Relaxed structures: Ta2VO6

One point defect at a time was put into Ta2VO6: O vacancy; V interstitial; H interstitial. The perfect cell has 27 atoms. Its lattice was held, and the atoms relaxed.

Ta2VO6 (P-31m), spin-polarized, relaxed in TM (VASP):
{"group": "P-31m", "cell": {"a": 5.208, "c": 4.41}, "sites": [["O", "6k", 0, 0.3464, 0.7596], ["Ta", "2c", "1/3", "2/3", 0], ["V", "1b", 0, 0, 0.5]]}

A neutral O vacancy in Ta2VO6 (P-31m), 27-atom cell, spin-polarized, relaxed in r2SCAN (VASP):
26
Lattice="-2.6073 4.516 4.467 -2.6073 -4.516 4.467 5.2146 0 4.467" pbc="T T T"
V -0.045 0 2.245
O 0.96 -1.613 3.348
O 0.96 1.613 3.348
O 3.382 0 3.404
O -1.71 -3.004 3.472
O -1.813 0 3.463
O -1.71 3.004 3.472
Ta -2.613 -1.512 4.518
Ta -2.613 1.512 4.518
O -0.882 -1.631 5.516
O 1.822 0 5.493
O -0.882 1.631 5.516
V 0.018 0 6.695
O -1.787 0 7.809
O 0.948 -1.573 7.89
O 0.948 1.573 7.89
Ta -0.027 -2.999 8.91
Ta -2.616 -1.466 8.895
Ta -2.616 1.466 8.895
Ta -0.027 2.999 8.91
O 1.681 -2.928 10.009
O -0.918 -1.585 9.982
O 1.826 0 10.018
O -0.918 1.585 9.982
O 1.681 2.928 10.009
V -0.042 0 11.157

A neutral O vacancy in Ta2VO6 (P-31m), 27-atom cell, spin-polarized, relaxed in PBEsol (VASP):
26
Lattice="-2.5799 4.4686 4.3715 -2.5799 -4.4686 4.3715 5.1598 0 4.3715" pbc="T T T"
V -0.049 0 2.199
O 0.919 -1.547 3.248
O 0.919 1.547 3.248
O 3.391 0 3.305
O -1.719 -3.023 3.378
O -1.764 0 3.353
O -1.719 3.023 3.378
Ta -2.591 -1.49 4.426
Ta -2.591 1.49 4.426
O -0.834 -1.549 5.414
O 1.765 0 5.406
O -0.834 1.549 5.414
V 0.005 0 6.538
O -1.685 0 7.627
O 0.914 -1.511 7.692
O 0.914 1.511 7.692
Ta -0.038 -2.963 8.717
Ta -2.601 -1.438 8.709
Ta -2.601 1.438 8.709
Ta -0.038 2.963 8.717
O 1.687 -2.947 9.821
O -0.872 -1.524 9.806
O 1.752 0 9.847
O -0.872 1.524 9.806
O 1.687 2.947 9.821
V -0.061 0 10.915

A neutral V interstitial in Ta2VO6 (P-31m), 27-atom cell, spin-polarized, relaxed in r2SCAN (VASP):
{"group": "R3", "cell": {"a": 9.032, "c": 13.401}, "sites": [["O", "9b", 0.0964, 0.8828, 0.2551], ["O", "9b", 0.1027, 0.5537, 0.5808], ["O", "9b", 0.1045, 0.556, 0.2532], ["O", "9b", 0.2108, 0.7711, 0.0836], ["O", "9b", 0.2137, 0.7682, 0.41], ["O", "9b", 0.2177, 0.1141, 0.0839], ["Ta", "3a", 0, 0, 0.1584], ["Ta", "3a", 0, 0, 0.3602], ["Ta", "3a", 0, 0, 0.658], ["Ta", "9b", 0.0211, 0.6685, 0.661], ["V", "3a", 0, 0, 0.8416], ["V", "9b", 0.0032, 0.3359, 0.1664]]}

A neutral V interstitial in Ta2VO6 (P-31m), 27-atom cell, spin-polarized, relaxed in PBEsol (VASP) (doubtful):
{"group": "R3", "cell": {"a": 8.937, "c": 13.114}, "sites": [["O", "9b", 0.1048, 0.5548, 0.5825], ["O", "9b", 0.1057, 0.8846, 0.5867], ["O", "9b", 0.1058, 0.5542, 0.9152], ["O", "9b", 0.2173, 0.7826, 0.4195], ["O", "9b", 0.2176, 0.7691, 0.7452], ["O", "9b", 0.2184, 0.778, 0.0854], ["Ta", "3a", 0, 0, 0.4913], ["Ta", "3a", 0, 0, 0.6908], ["Ta", "3a", 0, 0, 0.9829], ["Ta", "9b", 0.0031, 0.6839, 0.3309], ["V", "3a", 0, 0, 0.1741], ["V", "9b", 0.0118, 0.3409, 0.8325]]}

A neutral H interstitial in Ta2VO6 (P-31m), 27-atom cell, spin-polarized, relaxed in r2SCAN (VASP):
28
Lattice="-2.6073 4.516 4.467 -2.6073 -4.516 4.467 5.2146 0 4.467" pbc="T T T"
V 0.005 0.009 2.203
O -1.71 -2.962 3.272
O 3.412 -0.003 3.347
O -1.709 2.953 3.347
O 0.922 -1.563 3.401
O -1.814 0.017 3.401
O 0.938 1.624 3.367
Ta -0.092 -2.936 4.45
Ta -2.497 -1.548 4.45
Ta 2.567 -1.516 4.526
Ta -2.597 1.465 4.526
O 1.853 0.05 5.469
O -0.883 1.63 5.469
O -0.851 -1.474 5.584
H 1.376 2.383 6.457
V 0.03 0.053 6.691
O 0.971 1.682 7.795
O 0.874 -1.506 7.89
O -1.741 0.004 7.89
Ta 0.087 -3.028 8.759
Ta -2.666 -1.439 8.759
O 1.711 -2.929 9.932
O -3.392 0.018 9.932
O 1.807 0.031 9.964
O -0.877 1.58 9.964
O 1.711 2.964 9.956
O -0.951 -1.648 10.08
V 0.02 0.034 11.116

A neutral H interstitial in Ta2VO6 (P-31m), 27-atom cell, spin-polarized, relaxed in PBEsol (VASP):
28
Lattice="-2.5799 4.4686 4.3715 -2.5799 -4.4686 4.3715 5.1598 0 4.3715" pbc="T T T"
V 0.01 0.018 2.15
O -1.699 -2.942 3.246
O 0.895 -1.489 3.285
O -1.737 0.03 3.285
O 3.436 -0.016 3.251
O 0.901 1.561 3.252
O -1.731 2.968 3.251
Ta -0.016 -2.934 4.342
Ta -2.533 -1.481 4.342
Ta 2.562 -1.474 4.407
Ta -2.557 1.482 4.407
O -0.847 -1.468 5.43
O 1.763 0.057 5.392
O -0.832 1.556 5.392
H 1.351 2.339 6.38
V 0.016 0.028 6.521
O 0.934 1.617 7.575
O 0.852 -1.457 7.679
O -1.688 0.009 7.679
Ta 0.065 -3.006 8.603
Ta -2.636 -1.447 8.603
O 1.711 -2.934 9.754
O -3.396 0.015 9.754
O 1.738 0.025 9.775
O -0.847 1.518 9.775
O 1.72 2.98 9.784
O -0.923 -1.599 9.889
V 0.031 0.053 10.9
